Computed properties of Pb3Zn2Te5 (Cm)

Pb3Zn2Te5 was built from Cd3Zn2Te5 (Cm; itself made from CdTe by substitution) by replacing Cd by Pb.

Structure relaxed by PBEsol in the program VASP. Also run on that structure: the hybrid HSE06 (VASP). Relaxed separately: the machine-learned potential PET-OMat-S.

Computing times, on virtual CPUs of a shared Intel Xeon server
Method | k-points | One run
PBEsol (VASP) | 6×6×6 | 4.4 min on 2 CPUs
r2SCAN (VASP) | 6×6×6 | 6.4 min on 8 CPUs
TM (VASP) | 6×6×6 | 44 min on 8 CPUs
HSE06 (VASP) | 3×3×3 | 6.9 min on 16 CPUs
PET-OMat-S | n/a | under 1 s on 1 CPU
One run is the wall time to compute the 10-atom cell from scratch, at fixed geometry with those k-points, plus any analysis of its bands, orbitals and charges, which differs between methods.

The cell's proportions changed by 66% as it relaxed. Spin-orbit coupling is left out of the properties listed below, though the crystal holds Pb and Te.

Property | Method and value
Band gap (eV) | PBEsol gives 0.22, HSE06 gives 0.66
Formation energy (eV/atom) | PBEsol gives −0.274, PET-OMat-S gives −0.354
Volume per atom (Å³) | PBEsol gives 31.90, PET-OMat-S gives 35.85
Bulk modulus (GPa) | PET-OMat-S gives 22

The PBEsol gap is so narrow that the bands may be crossed or inverted.

At 0 K, PET-OMat-S finds no imaginary vibration in a supercell of 40 atoms.

data_Pb3Zn2Te5
_symmetry_space_group_name_H-M 'Cm'
_symmetry_Int_Tables_number 8
_cell_length_a 16.164
_cell_length_b 4.442
_cell_length_c 11.294
_cell_angle_alpha 90
_cell_angle_beta 128.12
_cell_angle_gamma 90
loop_
_atom_site_label
_atom_site_fract_x
_atom_site_fract_y
_atom_site_fract_z
Zn1 0.593 0 0.3952
Zn2 0.8187 0 0.209
Pb1 0.9872 0 0.0098
Pb2 0.1653 0 0.808
Pb3 0.3751 0 0.6319
Te1 0.3865 0 0.1623
Te2 0.9314 0 0.5102
Te3 0.6092 0 0.986
Te4 0.1533 0 0.3423
Te5 0.7301 0 0.6953

Zn has 4 Te at 2.64 to 2.70 Å.